Relaxed structures: CuZn2As2O8

Biaxial strain was applied to CuZn2As2O8 in the (010) plane. Positive strain is tensile. The atoms and the rest of the lattice relaxed, so that the only stress is the imposed one.

CuZn2As2O8 (P-1), spin-polarized, relaxed in PBEsol (VASP):
{"group": "P-1", "cell": {"a": 5.098, "b": 5.315, "c": 6.738, "alpha": 69.4, "beta": 86.92, "gamma": 67.71}, "sites": [["As", "2i", 0.1336, 0.1436, 0.7236], ["Cu", "1h", 0.5, 0.5, 0.5], ["O", "2i", 0.0885, 0.3493, 0.8797], ["O", "2i", 0.1874, 0.8716, 0.3353], ["O", "2i", 0.266, 0.298, 0.4893], ["O", "2i", 0.3689, 0.7998, 0.8495], ["Zn", "2i", 0.2318, 0.2611, 0.1868]]}

CuZn2As2O8 (P-1), +0.75% biaxial strain in the (010) plane, spin-polarized, relaxed in PBEsol (VASP):
{"group": "P-1", "cell": {"a": 5.137, "b": 5.294, "c": 6.788, "alpha": 69.22, "beta": 86.92, "gamma": 67.38}, "sites": [["As", "2i", 0.1335, 0.1439, 0.7229], ["Cu", "1h", 0.5, 0.5, 0.5], ["O", "2i", 0.0866, 0.3479, 0.8801], ["O", "2i", 0.1847, 0.8731, 0.3353], ["O", "2i", 0.2659, 0.2988, 0.4905], ["O", "2i", 0.3715, 0.7978, 0.8482], ["Zn", "2i", 0.2326, 0.261, 0.1864]]}

CuZn2As2O8 (P-1), +1.5% biaxial strain in the (010) plane, spin-polarized, relaxed in PBEsol (VASP):
{"group": "P-1", "cell": {"a": 5.175, "b": 5.273, "c": 6.839, "alpha": 69.07, "beta": 86.92, "gamma": 67.06}, "sites": [["As", "2i", 0.1332, 0.1443, 0.7222], ["Cu", "1h", 0.5, 0.5, 0.5], ["O", "2i", 0.0849, 0.3467, 0.8804], ["O", "2i", 0.1823, 0.8746, 0.3352], ["O", "2i", 0.2655, 0.2997, 0.4917], ["O", "2i", 0.3738, 0.796, 0.8467], ["Zn", "2i", 0.2337, 0.2608, 0.1857]]}

CuZn2As2O8 (P-1), +2.25% biaxial strain in the (010) plane, spin-polarized, relaxed in PBEsol (VASP):
{"group": "P-1", "cell": {"a": 5.213, "b": 5.252, "c": 6.889, "alpha": 68.93, "beta": 86.92, "gamma": 66.74}, "sites": [["As", "2i", 0.1327, 0.145, 0.7214], ["Cu", "1h", 0.5, 0.5, 0.5], ["O", "2i", 0.0832, 0.3458, 0.8805], ["O", "2i", 0.1801, 0.876, 0.3349], ["O", "2i", 0.2651, 0.3008, 0.4928], ["O", "2i", 0.3759, 0.7944, 0.8452], ["Zn", "2i", 0.2349, 0.2605, 0.1848]]}

CuZn2As2O8 (P-1), +2.25% biaxial strain in the (010) plane, other dimensions held, spin-polarized, relaxed in PBEsol (VASP):
{"group": "P-1", "cell": {"a": 5.213, "b": 5.346, "c": 6.889, "alpha": 69.04, "beta": 86.92, "gamma": 67.32}, "sites": [["As", "2i", 0.1331, 0.1511, 0.7222], ["Cu", "1h", 0.5, 0.5, 0.5], ["O", "2i", 0.0803, 0.3532, 0.8785], ["O", "2i", 0.1786, 0.8727, 0.3348], ["O", "2i", 0.2655, 0.303, 0.4922], ["O", "2i", 0.3758, 0.8109, 0.847], ["Zn", "2i", 0.2314, 0.2559, 0.1868]]}
